Relaxed structures: Al2GaP2As

A uniaxial stress strained Al2GaP2As along [11-20]. Positive strain is tensile. Indices refer to the conventional cell of the ordered crystal (P3m1). The atoms and the rest of the lattice relaxed, so that the only stress is the imposed one.

Al2GaP2As (P3m1), -1% uniaxial strain along [11-20], relaxed in PBE (VASP):
{"group": "Cm", "cell": {"a": 6.858, "b": 3.908, "c": 9.683, "beta": 90.23}, "sites": [["Al", "2a", 0.0004, 0, 0.0001], ["Al", "2a", 0.1672, 0.5, 0.6737], ["As", "2a", 0.1662, 0.5, 0.418], ["Ga", "2a", 0.3339, 0, 0.3258], ["P", "2a", 0.3328, 0, 0.0792], ["P", "2a", 0.4996, 0.5, 0.7532]]}

Al2GaP2As (P3m1), +1% uniaxial strain along [11-20], relaxed in PBE (VASP):
{"group": "Cm", "cell": {"a": 6.816, "b": 3.987, "c": 9.651, "beta": 90.24}, "sites": [["Al", "2a", 0.0004, 0, 0.0005], ["Al", "2a", 0.3339, 0, 0.6742], ["As", "2a", 0.3329, 0, 0.4176], ["Ga", "2a", 0.1671, 0.5, 0.3263], ["P", "2a", 0.1661, 0.5, 0.0787], ["P", "2a", 0.4996, 0.5, 0.7527]]}

Al2GaP2As (P3m1), +2% uniaxial strain along [11-20], relaxed in PBE (VASP):
{"group": "Cm", "cell": {"a": 6.794, "b": 4.026, "c": 9.636, "beta": 90.48}, "sites": [["Al", "2a", 0.0007, 0, 0.0007], ["Al", "2a", 0.3344, 0, 0.6745], ["As", "2a", 0.3324, 0, 0.4174], ["Ga", "2a", 0.1677, 0.5, 0.3265], ["P", "2a", 0.1656, 0.5, 0.0785], ["P", "2a", 0.4992, 0.5, 0.7525]]}

Al2GaP2As (P3m1), +2% uniaxial strain along [11-20], other dimensions held, relaxed in PBE (VASP):
{"group": "Cm", "cell": {"a": 6.837, "b": 4.026, "c": 9.667, "beta": 90.0}, "sites": [["Al", "2a", 0.0007, 0, 0.9994], ["Al", "2a", 0.3344, 0, 0.3256], ["As", "2a", 0.3323, 0, 0.5826], ["Ga", "2a", 0.1675, 0.5, 0.6735], ["P", "2a", 0.1657, 0.5, 0.9215], ["P", "2a", 0.4994, 0.5, 0.2474]]}
